Relaxed structures: Hf3SnO8

Biaxial strain was applied to Hf3SnO8 in the (001) plane. Positive strain is tensile. The atoms and the rest of the lattice relaxed, so that the only stress is the imposed one.

Hf3SnO8 (I-42m), relaxed in mBEEF (VASP) (doubtful: the result may have an error that comes from the set-up or the analysis):
{"group": "I-42m", "cell": {"a": 5.035, "c": 10.547}, "sites": [["Hf", "2a", 0, 0, 0], ["Hf", "4d", 0, 0.5, 0.25], ["O", "8i", 0.2284, 0.2284, 0.8411], ["O", "8i", 0.2432, 0.2432, 0.5931], ["Sn", "2b", 0, 0, 0.5]]}

Hf3SnO8 (I-42m), relaxed in r2SCAN+D3(BJ)-ATM (our DFT code) (doubtful: the result may have an error that comes from the set-up or the analysis):
{"group": "I-42m", "cell": {"a": 5.058, "c": 10.461}, "sites": [["Hf", "2a", 0, 0, 0], ["Hf", "4d", 0, 0.5, 0.25], ["O", "8i", 0.2203, 0.2203, 0.8445], ["O", "8i", 0.2371, 0.2371, 0.5966], ["Sn", "2b", 0, 0, 0.5]]}

Hf3SnO8 (I-42m), +1.2% biaxial strain in the (001) plane, relaxed in r2SCAN (our DFT code) (doubtful: the result may have an error that comes from the set-up or the analysis):
{"group": "I-42m", "cell": {"a": 5.126, "c": 10.419}, "sites": [["Hf", "2a", 0, 0, 0], ["Hf", "4d", 0, 0.5, 0.25], ["O", "8i", 0.2177, 0.2177, 0.8436], ["O", "8i", 0.2364, 0.2364, 0.5959], ["Sn", "2b", 0, 0, 0.5]]}

Hf3SnO8 (I-42m), +1.2% biaxial strain in the (001) plane, relaxed in PBEsol (our DFT code) (doubtful: the result may have an error that comes from the set-up or the analysis):
{"group": "I-42m", "cell": {"a": 5.118, "c": 10.367}, "sites": [["Hf", "2a", 0, 0, 0], ["Hf", "4d", 0, 0.5, 0.25], ["O", "8i", 0.2178, 0.2178, 0.8449], ["O", "8i", 0.2368, 0.2368, 0.5977], ["Sn", "2b", 0, 0, 0.5]]}

Hf3SnO8 (I-42m), +1.2% biaxial strain in the (001) plane, relaxed in mBEEF (VASP) (doubtful: the result may have an error that comes from the set-up or the analysis):
{"group": "I-42m", "cell": {"a": 5.096, "c": 10.481}, "sites": [["Hf", "2a", 0, 0, 0], ["Hf", "4d", 0, 0.5, 0.25], ["O", "8i", 0.2257, 0.2257, 0.8404], ["O", "8i", 0.2423, 0.2423, 0.5927], ["Sn", "2b", 0, 0, 0.5]]}

Hf3SnO8 (I-42m), +1.2% biaxial strain in the (001) plane, relaxed in r2SCAN+D3(BJ)-ATM (our DFT code) (doubtful: the result may have an error that comes from the set-up or the analysis):
{"group": "I-42m", "cell": {"a": 5.119, "c": 10.392}, "sites": [["Hf", "2a", 0, 0, 0], ["Hf", "4d", 0, 0.5, 0.25], ["O", "8i", 0.218, 0.218, 0.8441], ["O", "8i", 0.2363, 0.2363, 0.5963], ["Sn", "2b", 0, 0, 0.5]]}

Hf3SnO8 (I-42m), +2.4% biaxial strain in the (001) plane, relaxed in r2SCAN (our DFT code) (doubtful: the result may have an error that comes from the set-up or the analysis):
{"group": "I-42m", "cell": {"a": 5.187, "c": 10.355}, "sites": [["Hf", "2a", 0, 0, 0], ["Hf", "4d", 0, 0.5, 0.25], ["O", "8i", 0.2152, 0.2152, 0.8431], ["O", "8i", 0.2355, 0.2355, 0.5956], ["Sn", "2b", 0, 0, 0.5]]}

Hf3SnO8 (I-42m), +2.4% biaxial strain in the (001) plane, relaxed in PBEsol (our DFT code) (doubtful: the result may have an error that comes from the set-up or the analysis):
{"group": "I-42m", "cell": {"a": 5.178, "c": 10.302}, "sites": [["Hf", "2a", 0, 0, 0], ["Hf", "4d", 0, 0.5, 0.25], ["O", "8i", 0.2154, 0.2154, 0.8444], ["O", "8i", 0.236, 0.236, 0.5974], ["Sn", "2b", 0, 0, 0.5]]}

Hf3SnO8 (I-42m), +2.4% biaxial strain in the (001) plane, relaxed in mBEEF (VASP) (doubtful: the result may have an error that comes from the set-up or the analysis):
{"group": "I-42m", "cell": {"a": 5.156, "c": 10.42}, "sites": [["Hf", "2a", 0, 0, 0], ["Hf", "4d", 0, 0.5, 0.25], ["O", "8i", 0.2226, 0.2226, 0.8398], ["O", "8i", 0.2413, 0.2413, 0.5923], ["Sn", "2b", 0, 0, 0.5]]}

Hf3SnO8 (I-42m), +2.4% biaxial strain in the (001) plane, relaxed in r2SCAN+D3(BJ)-ATM (our DFT code) (doubtful: the result may have an error that comes from the set-up or the analysis):
{"group": "I-42m", "cell": {"a": 5.18, "c": 10.328}, "sites": [["Hf", "2a", 0, 0, 0], ["Hf", "4d", 0, 0.5, 0.25], ["O", "8i", 0.2155, 0.2155, 0.8436], ["O", "8i", 0.2354, 0.2354, 0.5961], ["Sn", "2b", 0, 0, 0.5]]}

Hf3SnO8 (I-42m), +3.6% biaxial strain in the (001) plane, relaxed in r2SCAN (our DFT code) (doubtful: the result may have an error that comes from the set-up or the analysis):
{"group": "I-42m", "cell": {"a": 5.248, "c": 10.295}, "sites": [["Hf", "2a", 0, 0, 0], ["Hf", "4d", 0, 0.5, 0.25], ["O", "8i", 0.2125, 0.2125, 0.8426], ["O", "8i", 0.2345, 0.2345, 0.5954], ["Sn", "2b", 0, 0, 0.5]]}

Hf3SnO8 (I-42m), +3.6% biaxial strain in the (001) plane, relaxed in PBEsol (our DFT code) (doubtful: the result may have an error that comes from the set-up or the analysis):
{"group": "I-42m", "cell": {"a": 5.239, "c": 10.242}, "sites": [["Hf", "2a", 0, 0, 0], ["Hf", "4d", 0, 0.5, 0.25], ["O", "8i", 0.2128, 0.2128, 0.8439], ["O", "8i", 0.2351, 0.2351, 0.5972], ["Sn", "2b", 0, 0, 0.5]]}

Hf3SnO8 (I-42m), +3.6% biaxial strain in the (001) plane, relaxed in mBEEF (VASP) (doubtful: the result may have an error that comes from the set-up or the analysis):
{"group": "I-42m", "cell": {"a": 5.217, "c": 10.361}, "sites": [["Hf", "2a", 0, 0, 0], ["Hf", "4d", 0, 0.5, 0.25], ["O", "8i", 0.2191, 0.2191, 0.8392], ["O", "8i", 0.2402, 0.2402, 0.592], ["Sn", "2b", 0, 0, 0.5]]}

Hf3SnO8 (I-42m), +3.6% biaxial strain in the (001) plane, relaxed in r2SCAN+D3(BJ)-ATM (our DFT code) (doubtful: the result may have an error that comes from the set-up or the analysis):
{"group": "I-42m", "cell": {"a": 5.24, "c": 10.269}, "sites": [["Hf", "2a", 0, 0, 0], ["Hf", "4d", 0, 0.5, 0.25], ["O", "8i", 0.2128, 0.2128, 0.8431], ["O", "8i", 0.2344, 0.2344, 0.5958], ["Sn", "2b", 0, 0, 0.5]]}

Hf3SnO8 (I-42m), +3.6% biaxial strain in the (001) plane, other dimensions held, relaxed in r2SCAN (our DFT code) (doubtful: the result may have an error that comes from the set-up or the analysis):
{"group": "I-42m", "cell": {"a": 5.248, "c": 10.489}, "sites": [["Hf", "2a", 0, 0, 0], ["Hf", "4d", 0, 0.5, 0.25], ["O", "8i", 0.2133, 0.2133, 0.8402], ["O", "8i", 0.2358, 0.2358, 0.5928], ["Sn", "2b", 0, 0, 0.5]]}

Hf3SnO8 (I-42m), +3.6% biaxial strain in the (001) plane, other dimensions held, relaxed in PBEsol (our DFT code) (doubtful: the result may have an error that comes from the set-up or the analysis):
{"group": "I-42m", "cell": {"a": 5.239, "c": 10.436}, "sites": [["Hf", "2a", 0, 0, 0], ["Hf", "4d", 0, 0.5, 0.25], ["O", "8i", 0.2133, 0.2133, 0.8415], ["O", "8i", 0.2363, 0.2363, 0.5948], ["Sn", "2b", 0, 0, 0.5]]}

Hf3SnO8 (I-42m), +3.6% biaxial strain in the (001) plane, other dimensions held, relaxed in mBEEF (VASP) (doubtful: the result may have an error that comes from the set-up or the analysis):
{"group": "I-42m", "cell": {"a": 5.217, "c": 10.547}, "sites": [["Hf", "2a", 0, 0, 0], ["Hf", "4d", 0, 0.5, 0.25], ["O", "8i", 0.2218, 0.2218, 0.8366], ["O", "8i", 0.242, 0.242, 0.5892], ["Sn", "2b", 0, 0, 0.5]]}

Hf3SnO8 (I-42m), +3.6% biaxial strain in the (001) plane, other dimensions held, relaxed in r2SCAN+D3(BJ)-ATM (our DFT code) (doubtful: the result may have an error that comes from the set-up or the analysis):
{"group": "I-42m", "cell": {"a": 5.24, "c": 10.461}, "sites": [["Hf", "2a", 0, 0, 0], ["Hf", "4d", 0, 0.5, 0.25], ["O", "8i", 0.2134, 0.2134, 0.8407], ["O", "8i", 0.2357, 0.2357, 0.5934], ["Sn", "2b", 0, 0, 0.5]]}
